Relaxed structures: BiFeO3

Hydrostatic pressure was applied to BiFeO3. The atoms and the lattice relaxed at each pressure.

BiFeO3 (R3m), spin-polarized, unstable to distortion according to a learned potential, relaxed in PBEsol (VASP):
{"group": "R3m", "cell": {"a": 5.438, "c": 6.898}, "sites": [["Bi", "3a", 0, 0, 0.5126], ["Fe", "3a", 0, 0, 0.9423], ["O", "9b", 0.0114, 0.5057, 0.4241]]}

BiFeO3 (R3m), at 4 GPa, spin-polarized, relaxed in PBEsol (VASP):
{"group": "R3m", "cell": {"a": 5.365, "c": 6.748}, "sites": [["Bi", "3a", 0, 0, 0.5032], ["Fe", "3a", 0, 0, 0.9435], ["O", "9b", 0.0113, 0.5057, 0.4268]]}

BiFeO3 (R3m), at 8 GPa, spin-polarized, relaxed in PBEsol (VASP):
{"group": "R3m", "cell": {"a": 5.322, "c": 6.657}, "sites": [["Bi", "3a", 0, 0, 0.4971], ["Fe", "3a", 0, 0, 0.9447], ["O", "9b", 0.0114, 0.5057, 0.4284]]}

BiFeO3 (R3m), at 12 GPa, spin-polarized, relaxed in PBEsol (VASP):
{"group": "R3m", "cell": {"a": 5.289, "c": 6.592}, "sites": [["Bi", "3a", 0, 0, 0.4925], ["Fe", "3a", 0, 0, 0.9453], ["O", "9b", 0.0111, 0.5056, 0.4298]]}
